Relaxed structures: Nb3Mo3Al2

In Nb3Mo3Al2, every Mo atom was replaced by Ta or W. Each began in the structure of Nb3Mo3Al2, and the atoms and the lattice relaxed within its symmetry.

Nb3Ta3Al2 (R32), held on the lattice of Nb3Mo3Al2, relaxed in PBEsol (VASP):
{"group": "R32", "cell": {"a": 7.122, "c": 8.687}, "sites": [["Al", "6c", 0, 0, 0.2514], ["Nb", "9e", 0, 0.7466, 0.5], ["Ta", "9d", 0, 0.2499, 0]]}
